Relaxed structures: Sc3C

Films of Sc3C with (11-20) faces were cut to different thicknesses. Each has the bulk's composition, and bare surfaces. The in-plane lattice was held at the bulk's, and all atoms relaxed.

Sc3C (R-3m), relaxed in r2SCAN:
{"group": "R-3m", "cell": {"a": 3.318, "c": 24.933}, "sites": [["C", "3b", 0, 0, 0.5], ["Sc", "3a", 0, 0, 0], ["Sc", "6c", 0, 0, 0.2159]]}

The (11-20) surface of Sc3C (R-3m), 4.9 Å film, relaxed in r2SCAN:
12
Lattice="8.5289 -0.0013 0 -1.2898 5.5999 0 0 0 16.2729" pbc="T T F"
C 4.264 -0.001 6.63
Sc 2.65 1.384 6.605
Sc 4.589 4.215 6.605
Sc -0.645 2.8 6.686
Sc 0 0 8.136
Sc 5.28 1.257 8.136
C 3.62 2.799 8.136
Sc 1.959 4.342 8.136
C 4.264 -0.001 9.643
Sc -0.645 2.8 9.587
Sc 2.65 1.384 9.668
Sc 4.589 4.215 9.668

The (11-20) surface of Sc3C (R-3m), 4.9 Å film, relaxed in PBEsol:
12
Lattice="8.4278 0.0005 0 -1.2733 5.5284 0 0 0 16.2729" pbc="T T F"
C 4.214 0 6.642
Sc 2.611 1.383 6.619
Sc 4.543 4.146 6.619
Sc -0.637 2.764 6.695
Sc 0 0 8.136
Sc 5.238 1.237 8.136
C 3.577 2.764 8.136
Sc 1.917 4.292 8.136
C 4.214 0 9.631
Sc -0.637 2.764 9.578
Sc 2.611 1.383 9.654
Sc 4.543 4.146 9.654

The (11-20) surface of Sc3C (R-3m), 6.5 Å film, relaxed in r2SCAN:
16
Lattice="8.5289 -0.0013 0 -1.2898 5.5999 0 0 0 17.9094" pbc="T T F"
Sc 2.739 1.392 6.483
Sc 4.501 4.206 6.483
Sc -0.645 2.8 6.716
C 4.264 -0.001 6.828
C 3.62 2.799 7.895
Sc 0 0 8.174
Sc 5.284 1.294 8.226
Sc 1.955 4.305 8.226
Sc 2.6 1.505 9.683
Sc -0.645 2.8 9.735
Sc 4.639 4.094 9.683
C 4.264 -0.001 10.014
C 3.62 2.799 11.082
Sc 0 0 11.194
Sc 5.145 1.406 11.426
Sc 2.094 4.192 11.426

The (11-20) surface of Sc3C (R-3m), 6.5 Å film, relaxed in PBEsol:
16
Lattice="8.4278 0.0005 0 -1.2733 5.5284 0 0 0 17.9094" pbc="T T F"
Sc 2.685 1.388 6.519
Sc 4.469 4.141 6.519
Sc -0.637 2.764 6.738
C 4.214 0 6.831
C 3.577 2.764 7.92
Sc 0 0 8.201
Sc 5.235 1.271 8.238
Sc 1.92 4.257 8.238
Sc 2.556 1.493 9.672
Sc -0.637 2.764 9.708
Sc 4.598 4.036 9.672
C 4.214 0 9.99
C 3.577 2.764 11.078
Sc 0 0 11.171
Sc 5.106 1.377 11.39
Sc 2.049 4.152 11.39

The (11-20) surface of Sc3C (R-3m), 8.2 Å film, relaxed in r2SCAN:
20
Lattice="8.5289 -0.0013 0 -1.2898 5.5999 0 0 0 19.5458" pbc="T T F"
Sc 2.701 1.411 6.498
Sc 4.539 4.187 6.498
C 4.264 -0.001 6.624
Sc -0.645 2.8 6.755
C 3.62 2.799 7.996
Sc 5.265 1.229 8.12
Sc 1.974 4.369 8.12
Sc 0 0 8.188
C 4.264 -0.001 9.773
Sc 2.626 1.57 9.773
Sc -0.645 2.8 9.773
Sc 4.613 4.028 9.773
Sc 0 0 11.358
Sc 5.265 1.229 11.426
Sc 1.974 4.369 11.426
C 3.62 2.799 11.55
Sc -0.645 2.8 12.791
C 4.264 -0.001 12.922
Sc 2.701 1.411 13.048
Sc 4.539 4.187 13.048

The (11-20) surface of Sc3C (R-3m), 8.2 Å film, relaxed in PBEsol:
20
Lattice="8.4278 0.0005 0 -1.2733 5.5284 0 0 0 19.5458" pbc="T T F"
Sc 2.655 1.409 6.538
Sc 4.499 4.119 6.538
C 4.214 0 6.65
Sc -0.637 2.764 6.794
C 3.577 2.764 8.01
Sc 5.214 1.213 8.144
Sc 1.94 4.316 8.144
Sc 0 0 8.225
C 4.214 0 9.773
Sc 2.584 1.56 9.773
Sc -0.637 2.764 9.773
Sc 4.571 3.969 9.773
Sc 0 0 11.321
Sc 5.214 1.213 11.401
Sc 1.94 4.316 11.401
C 3.577 2.764 11.535
Sc -0.637 2.764 12.752
C 4.214 0 12.896
Sc 2.655 1.409 13.008
Sc 4.499 4.119 13.008

The (11-20) surface of Sc3C (R-3m), 9.8 Å film, relaxed in r2SCAN:
24
Lattice="8.5289 -0.0013 0 -1.2898 5.5999 0 0 0 21.1823" pbc="T T F"
Sc 2.698 1.397 6.494
Sc 4.541 4.202 6.494
C 4.264 -0.001 6.668
Sc -0.645 2.8 6.785
C 3.62 2.799 7.934
Sc 5.273 1.241 8.138
Sc 1.966 4.358 8.138
Sc 0 0 8.263
Sc 2.638 1.575 9.716
Sc -0.645 2.8 9.749
Sc 4.601 4.024 9.716
C 4.264 -0.001 9.853
C 3.62 2.799 11.33
Sc 0 0 11.434
Sc 5.246 1.224 11.466
Sc 1.993 4.375 11.466
Sc -0.645 2.8 12.919
Sc 2.611 1.558 13.044
Sc 4.628 4.04 13.044
C 4.264 -0.001 13.248
Sc 0 0 14.397
C 3.62 2.799 14.514
Sc 5.186 1.402 14.688
Sc 2.053 4.197 14.688

The (11-20) surface of Sc3C (R-3m), 9.8 Å film, relaxed in PBEsol:
24
Lattice="8.4278 0.0005 0 -1.2733 5.5284 0 0 0 21.1823" pbc="T T F"
Sc 2.651 1.394 6.54
Sc 4.504 4.135 6.54
C 4.214 0 6.69
Sc -0.637 2.764 6.831
C 3.577 2.764 7.963
Sc 5.219 1.222 8.166
Sc 1.936 4.307 8.166
Sc 0 0 8.312
Sc 2.596 1.561 9.729
Sc 4.559 3.968 9.729
C 4.214 0 9.842
Sc -0.637 2.764 9.768
C 3.577 2.764 11.34
Sc 0 0 11.415
Sc 5.195 1.204 11.453
Sc 1.959 4.325 11.453
Sc -0.637 2.764 12.871
Sc 2.573 1.542 13.016
Sc 4.582 3.986 13.016
C 4.214 0 13.22
Sc 0 0 14.352
C 3.577 2.764 14.492
Sc 5.141 1.371 14.642
Sc 2.014 4.158 14.642
